CaAg6Ge2 (P4/mmm)

This crystal was modelled from SrAg6Sn2 (P4/mmm) by replacing Sr by Ca, then replacing Sn by Ge.

How was it computed?
r2SCAN: meta-GGA DFT (our DFT code), gave the structure
HSE06: hybrid DFT (our DFT code), relaxed for itself
PBEsol: plane-wave DFT (our DFT code), relaxed for itself
HSEsol+SOC: hybrid DFT (our DFT code), relaxed for itself

Computing times, on virtual CPUs of a shared AMD EPYC server
Method | k-points | One run
r2SCAN (our DFT code) | 7×7×3 | 43 s on 1 CPU
PBEsol (our DFT code) | 7×7×3 | 16 s on 1 CPU
r2SCAN+SOC (our DFT code) | 7×7×3 | 51 s on 2 CPUs
r2SCAN-L (VASP) | 7×7×3 | not given
HSE06 (our DFT code) | 7×7×3 | 35 s on 6 CPUs
HSEsol+SOC (our DFT code) | 7×7×3 | 1.9 min on 16 CPUs
One run is the wall time to compute the 9-atom cell from scratch, at fixed geometry with those k-points, plus any analysis of its bands, orbitals and charges, which differs between methods.

r2SCAN: This metal's shear constants change too much with the k-mesh or smearing to give. HSE06 tends to make a metal's bands too wide and its moments too large, so a GGA is often nearer to measurement. HSEsol+SOC tends to make a metal's bands too wide and its moments too large, so a GGA is often nearer to measurement. HSEsol is HSE06's screened hybrid on PBEsol in place of PBE. The density of states is a broadened average over interpolated bands, and can be 20% or more from the value at the Fermi level itself.

Where are the atoms?
The crystal is tetragonal, P4/mmm (No. 123), with a = 4.358 Å, c = 9.044 Å. Its sites are Ca 1a (0, 0, 0); Ag 1b (0, 0, 1/2), 1d (1/2, 1/2, 1/2), 4i (0, 1/2, 0.294); Ge 2h (1/2, 1/2, 0.133).

What is known of its stability?
At 0 K, PBEsol finds no imaginary vibration at the zone centre.

What does the calculation predict?
Property | r2SCAN | HSE06 | PBEsol | HSEsol+SOC
Formation energy (eV/atom) | −0.159 | −0.151 | −0.179 | n/a
Volume per atom (Å³) | 19.08 | 19.45 | 18.47 | 18.61
Bulk modulus (GPa) | 83 | 75 | 92 | n/a
Density of states at E_F (states/eV per atom) | 0.25 | 0.22 | 0.25 | 0.21
Highest phonon at Γ (cm⁻¹) | n/a | n/a | 255 | n/a

It has no band gap in r2SCAN. It has none in HSE06 or HSEsol+SOC either.